Relaxed structures: InGaSb2

In InGaSb2, a fraction x of the Ga atoms was replaced by Al. Every composition used one cell of 12 atoms with 3 of these sites, and the atoms and the lattice relaxed.

InGaSb2 (P3m1), relaxed in sX-LDA (VASP):
{"group": "P3m1", "cell": {"a": 4.414, "c": 7.301}, "sites": [["Ga", "1b", "1/3", "2/3", 0.4872], ["In", "1c", "2/3", "1/3", 0.9906], ["Sb", "1b", "1/3", "2/3", 0.8483], ["Sb", "1c", "2/3", "1/3", 0.374]]}

In3AlGa2Sb6 (P31m), relaxed in AM05 (VASP):
{"group": "P31m", "cell": {"a": 7.743, "c": 7.378}, "sites": [["Al", "1a", 0, 0, 0.4869], ["Ga", "2b", "1/3", "2/3", 0.487], ["In", "3c", 0, 0.3339, 0.9903], ["Sb", "1a", 0, 0, 0.8499], ["Sb", "2b", "1/3", "2/3", 0.8483], ["Sb", "3c", 0, 0.3352, 0.374]]}

In3AlGa2Sb6 (P31m), relaxed in HSE06 (our DFT code):
{"group": "P31m", "cell": {"a": 7.747, "c": 7.389}, "sites": [["Al", "1a", 0, 0, 0.5124], ["Ga", "2b", "1/3", "2/3", 0.5126], ["In", "3c", 0, 0.6664, 0.01], ["Sb", "1a", 0, 0, 0.1506], ["Sb", "2b", "1/3", "2/3", 0.1513], ["Sb", "3c", 0, 0.6658, 0.6264]]}

In3Al2GaSb6 (P31m), relaxed in HSE06 (our DFT code):
{"group": "P31m", "cell": {"a": 7.753, "c": 7.386}, "sites": [["Al", "2b", "1/3", "2/3", 0.487], ["Ga", "1a", 0, 0, 0.4872], ["In", "3c", 0, 0.3332, 0.9901], ["Sb", "1a", 0, 0, 0.8488], ["Sb", "2b", "1/3", "2/3", 0.8491], ["Sb", "3c", 0, 0.3325, 0.3738]]}

In3Al2GaSb6 (P31m), relaxed in sX-LDA (VASP):
{"group": "P31m", "cell": {"a": 7.644, "c": 7.282}, "sites": [["Al", "2b", "1/3", "2/3", 0.5133], ["Ga", "1a", 0, 0, 0.513], ["In", "3c", 0, 0.6665, 0.0095], ["Sb", "1a", 0, 0, 0.1512], ["Sb", "2b", "1/3", "2/3", 0.1522], ["Sb", "3c", 0, 0.6666, 0.6254]]}

InAlSb2 (P3m1), relaxed in AM05 (VASP):
{"group": "P3m1", "cell": {"a": 4.481, "c": 7.378}, "sites": [["Al", "1b", "1/3", "2/3", 0.5136], ["In", "1c", "2/3", "1/3", 0.0099], ["Sb", "1b", "1/3", "2/3", 0.1503], ["Sb", "1c", "2/3", "1/3", 0.6262]]}

InAlSb2 (P3m1), relaxed in sX-LDA (VASP):
{"group": "P3m1", "cell": {"a": 4.415, "c": 7.28}, "sites": [["Al", "1b", "1/3", "2/3", 0.5135], ["In", "1c", "2/3", "1/3", 0.0094], ["Sb", "1b", "1/3", "2/3", 0.1521], ["Sb", "1c", "2/3", "1/3", 0.625]]}
